Relaxed structures: PdAuAgIn

In PdAuAgIn, every Pd atom was replaced by Co, Ni or Cu. Each began in the structure of PdAuAgIn, and the atoms and the lattice relaxed within its symmetry.

PdAuAgIn (F-43m), unstable to distortion according to a learned potential, relaxed in r2SCAN (VASP):
{"group": "F-43m", "cell": {"a": 6.541}, "sites": [["Ag", "4c", 0.25, 0.25, 0.25], ["Au", "4b", 0, 0, 0.5], ["In", "4a", 0, 0, 0], ["Pd", "4d", 0.25, 0.25, 0.75]]}

PdAuAgIn (F-43m), unstable to distortion according to a learned potential, relaxed in PBEsol (GPAW):
{"group": "F-43m", "cell": {"a": 6.485}, "sites": [["Ag", "4c", 0.25, 0.25, 0.25], ["Au", "4b", 0, 0, 0.5], ["In", "4a", 0, 0, 0], ["Pd", "4d", 0.25, 0.25, 0.75]]}

PdAuAgIn (F-43m), unstable to distortion according to a learned potential, relaxed in BLYP (VASP):
{"group": "F-43m", "cell": {"a": 6.775}, "sites": [["Ag", "4c", 0.25, 0.25, 0.25], ["Au", "4b", 0, 0, 0.5], ["In", "4a", 0, 0, 0], ["Pd", "4d", 0.25, 0.25, 0.75]]}

CoAuAgIn (F-43m), spin-polarized, not the ground state, unstable to distortion according to a learned potential, relaxed in PBEsol (GPAW):
{"group": "F-43m", "cell": {"a": 6.354}, "sites": [["Ag", "4c", 0.25, 0.25, 0.25], ["Au", "4b", 0, 0, 0.5], ["Co", "4d", 0.25, 0.25, 0.75], ["In", "4a", 0, 0, 0]]}

CoAuAgIn (F-43m), spin-polarized, not the ground state, unstable to distortion according to a learned potential, relaxed in BLYP (VASP):
{"group": "F-43m", "cell": {"a": 6.654}, "sites": [["Ag", "4c", 0.25, 0.25, 0.25], ["Au", "4b", 0, 0, 0.5], ["Co", "4d", 0.25, 0.25, 0.75], ["In", "4a", 0, 0, 0]]}

NiAuAgIn (F-43m), unstable to distortion according to a learned potential, relaxed in PBEsol (GPAW):
{"group": "F-43m", "cell": {"a": 6.354}, "sites": [["Ag", "4c", 0.25, 0.25, 0.25], ["Au", "4b", 0, 0, 0.5], ["In", "4a", 0, 0, 0], ["Ni", "4d", 0.25, 0.25, 0.75]]}

NiAuAgIn (F-43m), unstable to distortion according to a learned potential, relaxed in BLYP (VASP):
{"group": "F-43m", "cell": {"a": 6.632}, "sites": [["Ag", "4c", 0.25, 0.25, 0.25], ["Au", "4b", 0, 0, 0.5], ["In", "4a", 0, 0, 0], ["Ni", "4d", 0.25, 0.25, 0.75]]}

CuAuAgIn (F-43m), unstable to distortion according to a learned potential, relaxed in PBEsol (GPAW):
{"group": "F-43m", "cell": {"a": 6.421}, "sites": [["Ag", "4c", 0.25, 0.25, 0.25], ["Au", "4b", 0, 0, 0.5], ["Cu", "4d", 0.25, 0.25, 0.75], ["In", "4a", 0, 0, 0]]}

CuAuAgIn (F-43m), unstable to distortion according to a learned potential, relaxed in BLYP (VASP):
{"group": "F-43m", "cell": {"a": 6.736}, "sites": [["Ag", "4c", 0.25, 0.25, 0.25], ["Au", "4b", 0, 0, 0.5], ["Cu", "4d", 0.25, 0.25, 0.75], ["In", "4a", 0, 0, 0]]}

CuAuAgIn (F-43m), held on the lattice of PdAuAgIn, relaxed in r2SCAN (VASP):
{"group": "F-43m", "cell": {"a": 6.541}, "sites": [["Ag", "4c", 0.25, 0.25, 0.25], ["Au", "4b", 0, 0, 0.5], ["Cu", "4d", 0.25, 0.25, 0.75], ["In", "4a", 0, 0, 0]]}

CuAuAgIn (F-43m), held on the lattice of PdAuAgIn, relaxed in PBEsol (GPAW):
{"group": "F-43m", "cell": {"a": 6.485}, "sites": [["Ag", "4c", 0.25, 0.25, 0.25], ["Au", "4b", 0, 0, 0.5], ["Cu", "4d", 0.25, 0.25, 0.75], ["In", "4a", 0, 0, 0]]}

CuAuAgIn (F-43m), held on the lattice of PdAuAgIn, relaxed in BLYP (VASP):
{"group": "F-43m", "cell": {"a": 6.775}, "sites": [["Ag", "4c", 0.25, 0.25, 0.25], ["Au", "4b", 0, 0, 0.5], ["Cu", "4d", 0.25, 0.25, 0.75], ["In", "4a", 0, 0, 0]]}
